Crystal record: RuRh3 (I4/mmm)

RuRh3 was built from RuIr3 (I4/mmm) by replacing Ir by Rh.

The DFT code relaxed the cell in r2SCAN, with the DFT code's soft PAW datasets, plane waves to 500 eV, Gaussian smearing of 0.1 eV. A copy was also relaxed with the hybrid HSE06.

Computing times, on virtual CPUs of a shared AMD EPYC server
Method | k-points | One run
r2SCAN | 13×13×13 | 48 s on 1 CPU
r2SCAN+D3(BJ)-ATM | 13×13×13 | 32 s on 1 CPU
HSE06 | 11×11×11 | 36 s on 8 CPUs
One run is the wall time to compute the 4-atom cell from scratch, at fixed geometry with those k-points, plus any analysis of its bands, orbitals and charges, which differs between methods.

The plasma energy is the unscreened one, from the bands' slopes on the Fermi surface, which was sampled on a fine grid of its own, and not on the k-mesh. It is not the plasmon's energy, which is shifted by transitions between bands. Among metals that have been measured, Drude fits to optical data mostly come within 10% of such values for simple and noble metals. They are up to about 40% lower for transition metals and their compounds, and lower still for strongly correlated ones. The mean over directions is a root mean square. The resistivity is only the part that phonons cause in a perfect, ordered crystal, by the Boltzmann equation with harmonic phonons and no thermal expansion. In tests, half of 74 compounds measured 1.1 to 2 times r2SCAN's value, or 1.2 to 2.1 times PBEsol's, in part from their defects. A quarter measured more, carbides often several times as much, and a few about a third less than was computed. The mean over directions is the inverse of the mean conductivity, and is near a polycrystal's value. HSE06 tends to make a metal's bands too wide and its moments too large, so a GGA is often nearer to measurement.

The crystal is tetragonal (I4/mmm). Its primitive cell in JSON:
{"lattice_angstrom": [[-1.8946, 1.8946, 3.8034], [1.8946, -1.8946, 3.8034], [1.8946, 1.8946, -3.8034]], "species": ["Ru", "Rh", "Rh", "Rh"], "fractional": [[0.0, 0.0, 0.0], [0.5, 0.5, 0.0], [0.75, 0.25, 0.5], [0.25, 0.75, 0.5]]}

At 0 K, r2SCAN finds no imaginary vibration in a supercell of 500 atoms. In r2SCAN it is unstable against its elements.

Method | Formation energy (eV/atom) | Volume per atom (Å³) | Resistivity from phonons at 300 K (mean over directions), in μΩ cm | Drude plasma energy (mean over directions), in eV
r2SCAN | 0.028 | 13.65 | 7.89 | 8.76
HSE06 | 0.034 | 13.40 | n/a | n/a

It has no band gap in r2SCAN, and the states at the Fermi level are mainly Rh d and Ru d. It has none in HSE06 either.